Computed properties of Sb4P3I3 (C2/m)

Sb4P3I3 was derived from Sb4P3Br3 (C2/m; itself made from Bi2Te3 by substitution) by replacing Br by I.

Structure relaxed by r2SCAN+D3(BJ) in the program VASP. Relaxed separately: PBE+D3(BJ) (VASP).

Computing times, on virtual CPUs of a shared server
Method | k-points | One run
r2SCAN+D3(BJ) (VASP) | 9×5×9 | not given
r2SCAN+D3(BJ) (GPAW) | 9×5×9 | 35 min on 8 CPUs
PBE+D3(BJ) (VASP) | 9×5×9 | not given
r2SCAN+rVV10 (VASP) | 9×5×9 | not given
One run is the wall time to compute the 10-atom cell from scratch, at fixed geometry with those k-points, plus any analysis of its bands, orbitals and charges, which differs between methods.

A machine-learned potential finds that this structure, once disturbed, distorts and gains at least 114 meV per atom. The density of states is a broadened average over interpolated bands, and can be 20% or more from the value at the Fermi level itself. The formation energy's elemental references include the I2 molecule and orthorhombic P. A review of the runs doubts the density of states, as the average over energy may be far from the value at the Fermi level itself, and can even change the other way.

The crystal is monoclinic (C2/m). Its primitive cell in extended XYZ format, in Å:
10
Lattice="0 3.7385 0 -0.987 0 6.8001 11.9773 -1.8693 0.0297" pbc="T T T"
P 8.349 0 1.744
P 2.641 1.869 5.086
P -0.494 1.869 3.4
I 4.808 0 1.497
I 0 0 0
I 6.182 1.869 5.332
Sb 9.581 1.869 3.114
Sb 2.624 1.869 0.585
Sb 8.367 0 6.245
Sb 1.409 0 3.716

In r2SCAN+D3(BJ) it is unstable against its elements.

Property | r2SCAN+D3(BJ) | PBE+D3(BJ)
Formation energy (eV/atom) | 0.118 | 0.072
Volume per atom (Å³) | 30.46 | 28.70
Density of states at E_F (states/eV per atom) | 0.31 | 0.39

It has no band gap in r2SCAN+D3(BJ), and the states at the Fermi level are mainly P p, Sb p and I p.